Cs2Ti3MnO9 (C2/m)

The starting structure is that of K2Ti4O9 (C2/m), with the Ti on one of its sites replaced by Mn, and K replaced by Cs.

VASP relaxed the atoms and the lattice in PBE+U, with PBE PAW potentials (O, Ti_pv, Mn_pv, Cs_sv), a 520 eV cutoff, Gaussian smearing of 0.05 eV, U = 3.9 eV on Mn d and 6×6×2 k-points along the computed cell's own vectors. r2SCAN was run once at that geometry, with no U, from the same starting spins. The spins are collinear and spin–orbit coupling is left out, so no moment has an orbital part. An atom's moment is the part within a sphere round it, so the atoms' moments needn't add up to the cell's. In a test, such moments on V to Ni lay typically 0.2 to 0.4 μB from measured ordered moments. In a test, a search of spin orders like the one below ended with antiparallel spins for three in four known antiferromagnets, and with parallel ones for seven in eight ferromagnets.

Computing times, on virtual CPUs of a shared server
Method | k-points | Work | Runs | Total CPU time
PBE+U (VASP) | 6×6×2 | 1 cell of 30 atoms, relaxed | 12 | 15 h
r2SCAN (VASP) | 6×6×2 | 1 cell of 30 atoms, fixed geometry | 1 | 4.1 h
A total includes any relaxation, mostly from another method's geometry, and further runs for band edges, spin states, other properties or references, whose cells and meshes can differ.

The atoms moved far, or the cell changed much in shape, as it relaxed. So its bonds may not be those of the starting structure. The PBE+U formation energy is against the pure elements, each relaxed by the same method but with no U on Mn. It includes the fitted corrections of Wang et al. (2021) that the Materials Project uses: −0.687 eV for each O and −1.668 eV for each Mn. In a test on known compounds, such values lay typically 0.05 eV per atom from measured enthalpies, and over 0.18 in one case of ten. It doesn't show whether the crystal is stable against other compounds.

Property | Method and value
Net spin moment of the 30-atom cell | PBE+U gives 0.00 μB, r2SCAN gives 0.00 μB
Formation energy | PBE+U gives −2.882 eV/atom
Volume | PBE+U gives 16.17 Å³ per atom

In PBE+U the state given has antiparallel spins that cancel, and a gap at the computed k-points. Its spins started with sizes of 5 μB on Mn. The crystal was first relaxed from a start with parallel spins, and one other pattern of signs was then tried at that geometry. That lay 2 meV per atom of Mn below the first state, so it was relaxed in its turn and is the one given. The first had parallel spins, with a net moment of 6.00 μB for this cell. So small a difference leaves the true order open. The relaxation kept the symmetry of the atoms and their starting spins. Any distortions of under 0.02 Å were then averaged out.

The crystal is monoclinic (C2/m). Its 30-atom cell in extended XYZ format, in Å:
30
Lattice="0 -3.8272 0 -11.0545 1.9136 0.3792 4.6341 0 -11.6265" pbc="T T T"
O -2.845 -1.914 -8.126
O -3.575 0 -3.121
O -2.807 0 -9.872
O -3.614 -1.914 -1.375
O -4.33 0 -7.394
O -2.091 -1.914 -3.854
O -0.879 -1.914 -10.568
O -5.542 0 -0.679
O -5.034 -1.914 -10.165
O -1.387 0 -1.082
O -6.439 -1.914 -7.096
O 0.018 0 -4.151
O 1.302 0 -10.701
O -7.722 -1.914 -0.546
O -0.63 0 -8.445
O -5.79 -1.914 -2.803
O -1.911 0 -6.139
O -4.509 -1.914 -5.108
Ti -3.341 -1.914 -10.249
Ti -3.079 0 -0.998
Ti -4.71 -1.914 -6.92
Ti -1.71 0 -4.328
Ti -0.468 0 -10.277
Ti -5.952 -1.914 -0.97
Mn -2.469 0 -7.918
Mn -3.952 -1.914 -3.33
Cs 0.503 -1.914 -6.547
Cs -6.924 0 -4.701
Cs 3.828 -1.914 -9.796
Cs -10.248 0 -1.451

Spin moments in μB, in the same order of atoms:
PBE+U: −0.08 0.08 −0.04 0.04 −0.05 0.05 0.00 0.00 0.00 0.00 −0.02 0.02 0.00 0.00 −0.02 0.02 0.00 0.00 0.01 −0.01 0.01 −0.01 0.02 −0.02 3.09 −3.09 0.00 0.00 0.00 0.00
r2SCAN: −0.02 0.02 −0.01 0.01 −0.02 0.02 0.00 0.00 0.00 0.00 −0.01 0.01 0.00 0.00 0.02 −0.02 0.04 −0.04 0.01 −0.01 0.01 −0.01 0.02 −0.02 2.86 −2.86 0.00 0.00 0.00 0.00